Relaxed structures: Hf3Ta4C7

The amount of B in Hf3Ta4C7 was varied, by putting it in place of one C atom (site 4 of 4) in cells of 42 and 14 atoms. In each cell the atoms and the lattice relaxed.

Hf3Ta4C7 (R-3m), relaxed in PBEsol:
{"group": "R-3m", "cell": {"a": 3.19, "c": 54.574}, "sites": [["C", "3a", 0, 0, 0], ["C", "6c", 0, 0, 0.1419], ["C", "6c", 0, 0, 0.287], ["C", "6c", 0, 0, 0.4258], ["Hf", "3b", 0, 0, 0.5], ["Hf", "6c", 0, 0, 0.2157], ["Ta", "6c", 0, 0, 0.0694], ["Ta", "6c", 0, 0, 0.3567]]}

B substituting for C (site 4 of 4) in Hf3Ta4C7 (R-3m), 4.76% B, relaxed in r2SCAN:
{"group": "C2/m", "cell": {"a": 5.564, "b": 9.638, "c": 18.427, "beta": 95.79}, "sites": [["B", "2a", 0, 0, 0], ["C", "4g", 0, 0.3333, 0], ["C", "4i", 0.0748, 0.5, 0.7223], ["C", "4i", 0.142, 0, 0.4259], ["C", "4i", 0.2137, 0.5, 0.1396], ["C", "8j", 0.0739, 0.1664, 0.7223], ["C", "8j", 0.1419, 0.3333, 0.4258], ["C", "8j", 0.2129, 0.1664, 0.1396], ["Hf", "2d", 0, 0.5, 0.5], ["Hf", "4h", 0, 0.1666, 0.5], ["Hf", "4i", 0.2158, 0, 0.6466], ["Hf", "8j", 0.2156, 0.3333, 0.6466], ["Ta", "4i", 0.0696, 0, 0.2095], ["Ta", "4i", 0.1431, 0.5, 0.9294], ["Ta", "8j", 0.0694, 0.3333, 0.2086], ["Ta", "8j", 0.1432, 0.1666, 0.9295]]}

B substituting for C (site 4 of 4) in Hf3Ta4C7 (R-3m), 4.76% B, relaxed in PBEsol:
{"group": "C2/m", "cell": {"a": 5.531, "b": 9.581, "c": 18.321, "beta": 95.79}, "sites": [["B", "2a", 0, 0, 0], ["C", "4g", 0, 0.3333, 0], ["C", "4i", 0.0745, 0.5, 0.7221], ["C", "4i", 0.142, 0, 0.426], ["C", "4i", 0.2141, 0.5, 0.1397], ["C", "8j", 0.0739, 0.1665, 0.7221], ["C", "8j", 0.142, 0.3333, 0.426], ["C", "8j", 0.2127, 0.1662, 0.1397], ["Hf", "2d", 0, 0.5, 0.5], ["Hf", "4h", 0, 0.1666, 0.5], ["Hf", "4i", 0.2157, 0, 0.6467], ["Hf", "8j", 0.2157, 0.3333, 0.6467], ["Ta", "4i", 0.0695, 0, 0.2094], ["Ta", "4i", 0.1413, 0.5, 0.9293], ["Ta", "8j", 0.0695, 0.3333, 0.2089], ["Ta", "8j", 0.1441, 0.1675, 0.9293]]}

B substituting for C (site 4 of 4) in Hf3Ta4C7 (R-3m), 14.3% B, relaxed in r2SCAN:
14
Lattice="-1.6102 2.7889 0 1.6102 2.7889 0 1.6102 -0.9296 -18.3919" pbc="T T T"
Ta 1.61 0.93 -17.075
C 1.61 2.789 -15.794
Ta 0 1.859 -14.524
C 1.61 0.93 -13.269
Hf 1.61 2.789 -11.88
C 0 1.859 -10.554
Hf 1.61 0.93 -9.196
C 1.61 2.789 -7.838
Hf 0 1.859 -6.512
C 0 3.719 -5.123
Ta 1.61 2.789 -3.868
C 0 1.859 -2.598
Ta 0 3.719 -1.317
B 0 0 0

B substituting for C (site 4 of 4) in Hf3Ta4C7 (R-3m), 14.3% B, relaxed in PBEsol:
14
Lattice="-1.6007 2.7724 0 1.6007 2.7724 0 1.6007 -0.9241 -18.2854" pbc="T T T"
Ta 1.601 0.924 -16.966
C 1.601 2.772 -15.704
Ta 0 1.848 -14.436
C 1.601 0.924 -13.187
Hf 1.601 2.772 -11.812
C 0 1.848 -10.49
Hf 1.601 0.924 -9.143
C 1.601 2.772 -7.795
Hf 0 1.848 -6.473
C 0 3.697 -5.099
Ta 1.601 2.772 -3.849
C 0 1.848 -2.582
Ta 0 3.697 -1.32
B 0 0 0
